Orthorhombic MgZnSn2As4 from first principles

MgZnSn2As4 was derived from MgZnSn2As4 (I-4) by rearranging the Mg and Sn atoms into a pattern of space group Ama2.

Method
Structure relaxed by r2SCAN in the program VASP. Relaxed separately: PBEsol (VASP) and the machine-learned potential SevenNet-0.

Computing times, on virtual CPUs of a shared Intel Xeon server
Method | k-points | One run
r2SCAN (VASP) | 4×4×3 | not given
r2SCAN (GPAW) | 4×4×3 | 13 min on 8 CPUs
PBEsol (VASP) | 4×4×3 | not given
MS-PBEl (VASP) | 4×4×3 | not given
mBJ (VASP) | 4×4×3 | not given
r2SCAN0 (VASP) | 2×2×2 | not given
HSE06 (VASP) | 2×2×2 | not given
SevenNet-0 | n/a | under 1 s on 1 CPU
One run is the wall time to compute the 16-atom cell from scratch, at fixed geometry with those k-points, plus any analysis of its bands, orbitals and charges, which differs between methods.

Structure
The crystal is orthorhombic (Ama2). Its primitive cell in POSCAR format:
MgZnSn2As4
1.0
-2.9771 2.9771 5.9849
2.9771 -2.9771 5.9849
5.9555 5.9555 0
Mg Sn Zn As
2 4 2 8
Direct
0.9925 0.9925 0
0.9925 0.9925 0.5
0.5069 0.5069 0.5
0.5069 0.5069 0
0.5188 0.9857 0.25
0.9857 0.5188 0.75
0.974 0.5202 0.25
0.5202 0.974 0.75
0.8876 0.3698 0.0094
0.3698 0.8876 0.5094
0.3545 0.3786 0.25
0.8664 0.8883 0.75
0.8876 0.3698 0.4906
0.3698 0.8876 0.9906
0.8883 0.8664 0.25
0.3786 0.3545 0.75

Mg has 4 As at 2.52 to 2.61 Å; Zn has 4 As at 2.40 to 2.62 Å; Sn has 4 As at 2.55 to 2.72 Å.

Properties
Formation energy (eV/atom): r2SCAN gives −0.304, PBEsol gives −0.173, SevenNet-0 gives −0.246
Volume per atom (Å³): r2SCAN gives 26.53, PBEsol gives 26.34, SevenNet-0 gives 27.56
Bulk modulus (GPa): SevenNet-0 gives 45

It has no band gap in r2SCAN.

Stability
At 0 K, SevenNet-0 finds no imaginary vibration at the zone centre. In r2SCAN another ordering, of space group C2, lies 30 meV/atom lower.